Relaxed structures: CrAlO2Cl2

The amount of N in CrAlO2Cl2 was varied, by putting it in place of one O atom (site 2 of 2) in cells of 24 and 12 atoms. In each cell the atoms and the lattice relaxed.

N substituting for O (site 2 of 2) in CrAlO2Cl2 (Pmm2), 12.5% N, spin-polarized, relaxed in PBE+D3(BJ) (GPAW):
{"group": "Fmm2", "cell": {"a": 7.556, "b": 12.658, "c": 15.607}, "sites": [["Al", "8b", 0.25, 0.25, 0.3036], ["Al", "8d", 0.2493, 0, 0.3014], ["Cl", "4a", 0, 0, 0.0872], ["Cl", "4a", 0, 0, 0.5879], ["Cl", "8c", 0, 0.2489, 0.5862], ["Cl", "16e", 0.2465, 0.1249, 0.4108], ["Cr", "8c", 0, 0.1232, 0.6995], ["Cr", "8c", 0, 0.1272, 0.1936], ["N", "4a", 0, 0, 0.7727], ["O", "4a", 0, 0, 0.2753], ["O", "8c", 0, 0.2484, 0.7783], ["O", "16e", 0.2471, 0.128, 0.2271]]}

N substituting for O (site 2 of 2) in CrAlO2Cl2 (Pmm2), 25% N, spin-polarized, relaxed in PBE+D3(BJ) (GPAW):
12
Lattice="-3.1581 3.8186 0 -3.1581 -3.8186 0 3.1581 0 7.753" pbc="T T T"
N -3.158 -1.909 0.334
O -3.158 1.909 0.432
Al -3.158 -0.019 0.801
Al 0 0.019 0.801
Cl -4.737 0 2.498
Cl -1.579 0 2.498
Cl 0 -1.909 5.227
Cl 0 1.909 5.221
Cr -1.564 -1.909 6.965
Cr -1.595 1.909 6.965
O -1.579 0 7.388
O 1.579 0 7.388
